Computed properties of Cs4PtO4 (C2/m)

The starting structure is a calculated one, made by putting other elements into a structure from the Materials Project or the Crystallography Open Database and relaxing it with the learned potential PET-OMat.

Method
Structure relaxed by r2SCAN in our DFT code. Also run on that structure: SG4 (VASP). Relaxed separately: PBEsol (our DFT code) and the machine-learned potential MACE-MPA-0.

Computing times, on virtual CPUs of a shared AMD EPYC server
Method | k-points | One run
r2SCAN (our DFT code) | 6×6×5 | 75 s on 1 CPU
r2SCAN (VASP) | 6×6×5 | not given
PBEsol (our DFT code) | 6×6×5 | 52 s on 1 CPU
SG4 (VASP) | 6×6×5 | not given
r2SCAN (our DFT code, second run) | 6×6×5 | 46 s on 1 CPU
HSE06 (our DFT code) | 6×6×5 | 1.8 min on 6 CPUs
MACE-MPA-0 | n/a | under 1 s on 1 CPU
One run is the wall time to compute the 9-atom cell from scratch, at fixed geometry with those k-points, plus any analysis of its bands, orbitals and charges, which differs between methods.

SG4 is a GGA for solids, built on the semiclassical atom's expansion to fourth order. The density of states is a broadened average over interpolated bands, and can be 20% or more from the value at the Fermi level itself.

Structure
The crystal is monoclinic (C2/m). Its primitive cell in extended XYZ format, in Å:
9
Lattice="5.143 -3.3475 0.0309 5.143 3.3475 0.0309 -2.0837 0 6.3449" pbc="T T T"
O 5.825 -1.977 1.225
O 2.377 1.977 5.182
O 2.377 -1.977 5.182
O 5.825 1.977 1.225
Cs 0.728 0 3.718
Cs 7.474 0 2.689
Cs 3.582 0 0.976
Cs 4.62 0 5.43
Pt 0 0 0

Properties
Property | r2SCAN | PBEsol | MACE-MPA-0 | SG4
Formation energy (eV/atom) | −1.194 | −1.138 | −1.195 | n/a
Volume per atom (Å³) | 24.32 | 23.47 | 26.11 | n/a
Bulk modulus (GPa) | n/a | 27 | 19 | n/a
Density of states at E_F (states/eV per atom) | 1.17 | 1.20 | n/a | 1.30
Shear modulus (GPa) | n/a | 13 | 9 | n/a
Debye temperature from elasticity (K) | n/a | 168 | 141 | n/a
Highest phonon at Γ (cm⁻¹) | n/a | 636 | 615 | n/a

It has no band gap in r2SCAN, and the states at the Fermi level are mainly O p and Pt d.

Stability
At 0 K, PBEsol finds no imaginary vibration at the zone centre.